Relaxed structures: MgLu

Films of MgLu with (11-20) faces were cut to different thicknesses. Each has the bulk's composition, and bare surfaces. The in-plane lattice was held at the bulk's, and all atoms relaxed.

The (11-20) surface of MgLu (P-6m2), 4.9 Å film, relaxed in PBEsol (VASP):
6
Lattice="5.5094 0 0 0 5.6807 0 0 0 16.265" pbc="T T F"
Mg 2.755 0.786 6.509
Lu 0 2.978 6.552
Lu 0 0.144 8.133
Mg 2.755 3.691 8.133
Lu 0 2.978 9.713
Mg 2.755 0.786 9.756

The (11-20) surface of MgLu (P-6m2), 6.5 Å film, relaxed in PBEsol (VASP):
8
Lattice="5.5094 0 0 0 5.6807 0 0 0 17.8975" pbc="T T F"
Lu 0 2.954 6.468
Mg 2.755 0.815 6.562
Mg 2.755 3.734 8.112
Lu 0 0.071 8.2
Lu 0 2.911 9.697
Mg 2.755 0.893 9.786
Mg 2.755 3.656 11.336
Lu 0 0.114 11.429

The (11-20) surface of MgLu (P-6m2), 8.2 Å film, relaxed in PBEsol (VASP):
10
Lattice="5.5094 0 0 0 5.6807 0 0 0 19.53" pbc="T T F"
Mg 2.755 0.774 6.475
Lu 0 2.971 6.468
Lu 0 0.084 8.124
Mg 2.755 3.734 8.126
Mg 2.755 0.938 9.765
Lu 0 2.872 9.765
Lu 0 0.084 11.406
Mg 2.755 3.734 11.404
Mg 2.755 0.774 13.055
Lu 0 2.971 13.062

The (11-20) surface of MgLu (P-6m2), 9.8 Å film, relaxed in PBEsol (VASP):
12
Lattice="5.5094 0 0 0 5.6807 0 0 0 21.1625" pbc="T T F"
Lu 0 2.945 6.444
Mg 2.755 0.797 6.509
Lu 0 0.069 8.134
Mg 2.755 3.724 8.105
Lu 0 2.877 9.68
Mg 2.755 0.949 9.786
Mg 2.755 3.789 11.377
Lu 0 0.037 11.482
Lu 0 2.909 13.028
Mg 2.755 0.884 13.057
Lu 0 0.104 14.719
Mg 2.755 3.638 14.654
